Orthorhombic Ca3GaP3 from first principles

Ca3GaP3 was built from Ba3GaP3 (Cmce) by replacing Ba by Ca.

The geometry is from PBE (VASP, 520 eV cutoff) under symmetry constraints. Single-point runs followed with the hybrid PBE0@PBE (GPAW). Values from the machine-learned potential PET-MAD-S 1.6 and r2SCAN (GPAW) follow a separate relaxation.

Computing times, on virtual CPUs of a shared server
Method | k-points | One run
PBE (VASP) | 3×3×2 | not given
r2SCAN (GPAW) | 3×3×2 | 15 min on 8 CPUs
PBE0@PBE (GPAW) | 2×2×1 | 4.3 min on 6 CPUs
PET-MAD-S 1.6 | n/a | under 1 s on 1 CPU
One run is the wall time to compute the 28-atom cell from scratch, at fixed geometry with those k-points, plus any analysis of its bands, orbitals and charges, which differs between methods.

The formation energy's elemental references include orthorhombic P.

Orthorhombic, Cmce (No. 64), with a = 18.070 Å, b = 6.193 Å, c = 11.818 Å
P 8f (0, 0.213, 0.1076), 16g (0.3391, 0.281, 0.1232)
Ga 8d (0.0882, 0, 0)
Ca 8f (0, 0.177, 0.3524), 16g (0.1783, 0.313, 0.1310)

Property | Method and value
Band gap (eV) | PBE gives 0.66, PBE0@PBE gives 2.06, r2SCAN gives 0.96
Formation energy (eV/atom) | PBE gives −1.004, PET-MAD-S 1.6 gives −1.175
Volume per atom (Å³) | PBE gives 23.62, PET-MAD-S 1.6 gives 23.29, r2SCAN gives 23.47
Bulk modulus (GPa) | PET-MAD-S 1.6 gives 57
Harmonic-mean electron mass (m_e) | PBE gives 0.491
Harmonic-mean hole mass (m_e) | PBE gives 0.47

In PBE the gap is direct; the valence edge is mainly P p.

At 0 K, PET-MAD-S 1.6 finds no imaginary vibration in a supercell of 56 atoms.